Relaxed structures: SnSiO4

In SnSiO4, a fraction x of the Si atoms was replaced by Ge. Every composition used one cell of 18 atoms with 3 of these sites, and the atoms and the lattice relaxed.

SnGeO4 (P2), relaxed in PBE (VASP):
{"group": "P2", "cell": {"a": 6.024, "b": 5.214, "c": 9.368, "beta": 90.39}, "sites": [["Ge", "1c", 0.5, 0.455, 0], ["Ge", "2e", 0.2001, 0.2801, 0.2598], ["O", "2e", 0.0407, 0.1338, 0.816], ["O", "2e", 0.1325, 0.606, 0.2867], ["O", "2e", 0.258, 0.1499, 0.4288], ["O", "2e", 0.2605, 0.6477, 0.9703], ["O", "2e", 0.3753, 0.7145, 0.6502], ["O", "2e", 0.4364, 0.2502, 0.1464], ["Sn", "1d", 0.5, 0.9293, 0.5], ["Sn", "2e", 0.1371, 0.7755, 0.7877]]}
